Relaxed structures: GeSbSe

Biaxial strain was applied to GeSbSe in the (001) plane. Positive strain is tensile. Indices refer to the conventional cell of the ordered crystal (Pnna). The atoms and the rest of the lattice relaxed, so that the only stress is the imposed one.

GeSbSe (Pnna), -1.5% biaxial strain in the (001) plane, relaxed in PBE+D3(BJ) (VASP):
{"group": "Pnna", "cell": {"a": 5.297, "b": 10.626, "c": 12.118}, "sites": [["Ge", "4c", 0.25, 0, 0.7586], ["Ge", "4d", 0.1814, 0.75, 0.25], ["Sb", "8e", 0.0702, 0.1012, 0.3876], ["Se", "8e", 0.0773, 0.1482, 0.886]]}

GeSbSe (Pnna), -0.75% biaxial strain in the (001) plane, relaxed in PBE+D3(BJ) (VASP):
{"group": "Pnna", "cell": {"a": 5.338, "b": 10.707, "c": 11.998}, "sites": [["Ge", "4c", 0.25, 0, 0.7588], ["Ge", "4d", 0.1787, 0.75, 0.25], ["Sb", "8e", 0.0721, 0.1007, 0.3878], ["Se", "8e", 0.0794, 0.1485, 0.887]]}

GeSbSe (Pnna), +0.75% biaxial strain in the (001) plane, relaxed in PBE+D3(BJ) (VASP):
{"group": "Pnna", "cell": {"a": 5.418, "b": 10.869, "c": 11.787}, "sites": [["Ge", "4c", 0.25, 0, 0.7599], ["Ge", "4d", 0.174, 0.75, 0.25], ["Sb", "8e", 0.0753, 0.0995, 0.3876], ["Se", "8e", 0.083, 0.1493, 0.8888]]}

GeSbSe (Pnna), +1.5% biaxial strain in the (001) plane, relaxed in PBE+D3(BJ) (VASP):
{"group": "Pnna", "cell": {"a": 5.459, "b": 10.95, "c": 11.669}, "sites": [["Ge", "4c", 0.25, 0, 0.7601], ["Ge", "4d", 0.1719, 0.75, 0.25], ["Sb", "8e", 0.0771, 0.099, 0.3878], ["Se", "8e", 0.0848, 0.1496, 0.8897]]}

GeSbSe (Pnna), +1.5% biaxial strain in the (001) plane, other dimensions held, relaxed in PBE+D3(BJ) (VASP):
{"group": "Pnna", "cell": {"a": 5.459, "b": 10.95, "c": 11.895}, "sites": [["Ge", "4c", 0.25, 0, 0.759], ["Ge", "4d", 0.1738, 0.75, 0.25], ["Sb", "8e", 0.0767, 0.099, 0.3867], ["Se", "8e", 0.0831, 0.1488, 0.8866]]}
